Crystal record: WTa2Co (R-3m)

This crystal was derived from WMo2Co (R-3m; itself made from Mo by substitution) by replacing Mo by Ta.

Structure relaxed by r2SCAN in the program VASP. Relaxed separately: PBEsol (Quantum ESPRESSO) and the machine-learned potential PET-OMat-S.

Computing times, on virtual CPUs of a shared Intel Xeon server
Method | k-points | One run
r2SCAN (VASP) | 15×15×15 | not given
PBEsol (Quantum ESPRESSO) | 15×15×15 | 4 min on 8 CPUs
MVS (VASP) | 15×15×15 | not given
PET-OMat-S | n/a | under 1 s on 1 CPU
PBEsol+DMFT (w2dynamics) | 14×14×14 | not given
One run is the wall time to compute the 4-atom cell from scratch, at fixed geometry with those k-points, plus any analysis of its bands, orbitals and charges, which differs between methods. DMFT's k-points and times are for primitive cells, which can have fewer atoms, and one run covers its bands and all the iterations of its loop.

A machine-learned potential finds that this structure, once disturbed, distorts and gains at least 300 meV per atom. The properties listed below are for a state with no moment on Co. The Fermi velocity is from interpolated bands, which at times puts it 10 to 20% too low. The density of states is a broadened average over interpolated bands, and can be 20% or more from the value at the Fermi level itself.

The crystal is trigonal (R-3m). Its primitive cell in POSCAR format:
WTa2Co
1.0
-2.8928 0 0
1.4464 -2.5052 0
1.4464 0.8351 8.7844
Co Ta W
1 2 1
Direct
0 0 0
0.484 0.742 0.226
0.516 0.258 0.774
0 0.5 0.5

Method | Formation energy (eV/atom) | Volume per atom (Å³) | Density of states at E_F (states/eV per atom) | Mean Fermi velocity (10⁵ m/s)
r2SCAN | 0.368 | 15.92 | 1.01 | 3.1
PBEsol | 0.291 | 15.56 | 1.08 | 3.2
PET-OMat-S | 0.262 | 16.08 | n/a | n/a

It has no band gap in r2SCAN, and the states at the Fermi level are mainly Co d and Ta d. Dynamical mean-field theory (PBEsol+DMFT in w2dynamics; U = 7.3 eV and J = 0.88 eV on Co d) describes the paramagnet at 600 K. Such results depend on U and J. The paramagnet is a Fermi liquid. It has a mass enhancement of 1.2 and no large unscreened d moment.

At 0 K, PET-OMat-S finds it unstable against strain. In r2SCAN it is unstable against its elements.